Relaxed structures: In2PSb

A uniaxial stress strained In2PSb along [0001]. Positive strain is tensile. Indices refer to the conventional cell of the ordered crystal (R3m). On the cubic axes of the simpler crystal in which P and Sb aren't told apart, [0001] is of the type <111>. The atoms and the rest of the lattice relaxed, so that the only stress is the imposed one.

In2PSb (R3m), relaxed in vdW-DF-cx (SIESTA):
{"group": "R3m", "cell": {"a": 4.416, "c": 21.743}, "sites": [["In", "3a", 0, 0, 0.5073], ["In", "3a", 0, 0, 0.9933], ["P", "3a", 0, 0, 0.6256], ["Sb", "3a", 0, 0, 0.1238]]}

In2PSb (R3m), -1.5% uniaxial strain along [0001], relaxed in r2SCAN (VASP):
{"group": "R3m", "cell": {"a": 4.417, "c": 21.379}, "sites": [["In", "3a", 0, 0, 0.5069], ["In", "3a", 0, 0, 0.9928], ["P", "3a", 0, 0, 0.6259], ["Sb", "3a", 0, 0, 0.1244]]}

In2PSb (R3m), -1.5% uniaxial strain along [0001], relaxed in PBEsol (GPAW):
{"group": "R3m", "cell": {"a": 4.383, "c": 21.192}, "sites": [["In", "3a", 0, 0, 0.507], ["In", "3a", 0, 0, 0.9926], ["P", "3a", 0, 0, 0.6262], ["Sb", "3a", 0, 0, 0.1242]]}

In2PSb (R3m), -1.5% uniaxial strain along [0001], relaxed in vdW-DF-cx (SIESTA):
{"group": "R3m", "cell": {"a": 4.434, "c": 21.418}, "sites": [["In", "3a", 0, 0, 0.5068], ["In", "3a", 0, 0, 0.9928], ["P", "3a", 0, 0, 0.6262], ["Sb", "3a", 0, 0, 0.1243]]}

In2PSb (R3m), -0.75% uniaxial strain along [0001], relaxed in r2SCAN (VASP):
{"group": "R3m", "cell": {"a": 4.409, "c": 21.542}, "sites": [["In", "3a", 0, 0, 0.0069], ["In", "3a", 0, 0, 0.4928], ["P", "3a", 0, 0, 0.3744], ["Sb", "3a", 0, 0, 0.8759]]}

In2PSb (R3m), -0.75% uniaxial strain along [0001], relaxed in PBEsol (GPAW):
{"group": "R3m", "cell": {"a": 4.374, "c": 21.354}, "sites": [["In", "3a", 0, 0, 0.5072], ["In", "3a", 0, 0, 0.9929], ["P", "3a", 0, 0, 0.6259], ["Sb", "3a", 0, 0, 0.124]]}

In2PSb (R3m), -0.75% uniaxial strain along [0001], relaxed in vdW-DF-cx (SIESTA):
{"group": "R3m", "cell": {"a": 4.425, "c": 21.581}, "sites": [["In", "3a", 0, 0, 0.5071], ["In", "3a", 0, 0, 0.9931], ["P", "3a", 0, 0, 0.6259], ["Sb", "3a", 0, 0, 0.124]]}

In2PSb (R3m), +0.75% uniaxial strain along [0001], relaxed in r2SCAN (VASP):
{"group": "R3m", "cell": {"a": 4.394, "c": 21.867}, "sites": [["In", "3a", 0, 0, 0.5077], ["In", "3a", 0, 0, 0.9936], ["P", "3a", 0, 0, 0.625], ["Sb", "3a", 0, 0, 0.1237]]}

In2PSb (R3m), +0.75% uniaxial strain along [0001], relaxed in PBEsol (GPAW):
{"group": "R3m", "cell": {"a": 4.358, "c": 21.677}, "sites": [["In", "3a", 0, 0, 0.0065], ["In", "3a", 0, 0, 0.4923], ["P", "3a", 0, 0, 0.3747], ["Sb", "3a", 0, 0, 0.8765]]}

In2PSb (R3m), +0.75% uniaxial strain along [0001], relaxed in vdW-DF-cx (SIESTA):
{"group": "R3m", "cell": {"a": 4.408, "c": 21.907}, "sites": [["In", "3a", 0, 0, 0.5076], ["In", "3a", 0, 0, 0.9936], ["P", "3a", 0, 0, 0.6253], ["Sb", "3a", 0, 0, 0.1236]]}

In2PSb (R3m), +1.5% uniaxial strain along [0001], relaxed in r2SCAN (VASP):
{"group": "R3m", "cell": {"a": 4.387, "c": 22.03}, "sites": [["In", "3a", 0, 0, 0.5079], ["In", "3a", 0, 0, 0.9938], ["P", "3a", 0, 0, 0.6248], ["Sb", "3a", 0, 0, 0.1235]]}

In2PSb (R3m), +1.5% uniaxial strain along [0001], relaxed in PBEsol (GPAW):
{"group": "R3m", "cell": {"a": 4.35, "c": 21.838}, "sites": [["In", "3a", 0, 0, 0.0063], ["In", "3a", 0, 0, 0.492], ["P", "3a", 0, 0, 0.375], ["Sb", "3a", 0, 0, 0.8767]]}

In2PSb (R3m), +1.5% uniaxial strain along [0001], relaxed in vdW-DF-cx (SIESTA):
{"group": "R3m", "cell": {"a": 4.4, "c": 22.07}, "sites": [["In", "3a", 0, 0, 0.5078], ["In", "3a", 0, 0, 0.9938], ["P", "3a", 0, 0, 0.625], ["Sb", "3a", 0, 0, 0.1234]]}

In2PSb (R3m), +1.5% uniaxial strain along [0001], other dimensions held, relaxed in r2SCAN (VASP):
{"group": "R3m", "cell": {"a": 4.402, "c": 22.03}, "sites": [["In", "3a", 0, 0, 0.5078], ["In", "3a", 0, 0, 0.9937], ["P", "3a", 0, 0, 0.6248], ["Sb", "3a", 0, 0, 0.1237]]}

In2PSb (R3m), +1.5% uniaxial strain along [0001], other dimensions held, relaxed in PBEsol (GPAW):
{"group": "R3m", "cell": {"a": 4.366, "c": 21.838}, "sites": [["In", "3a", 0, 0, 0.5078], ["In", "3a", 0, 0, 0.9936], ["P", "3a", 0, 0, 0.625], ["Sb", "3a", 0, 0, 0.1235]]}

In2PSb (R3m), +1.5% uniaxial strain along [0001], other dimensions held, relaxed in vdW-DF-cx (SIESTA):
{"group": "R3m", "cell": {"a": 4.416, "c": 22.07}, "sites": [["In", "3a", 0, 0, 0.5077], ["In", "3a", 0, 0, 0.9938], ["P", "3a", 0, 0, 0.625], ["Sb", "3a", 0, 0, 0.1235]]}
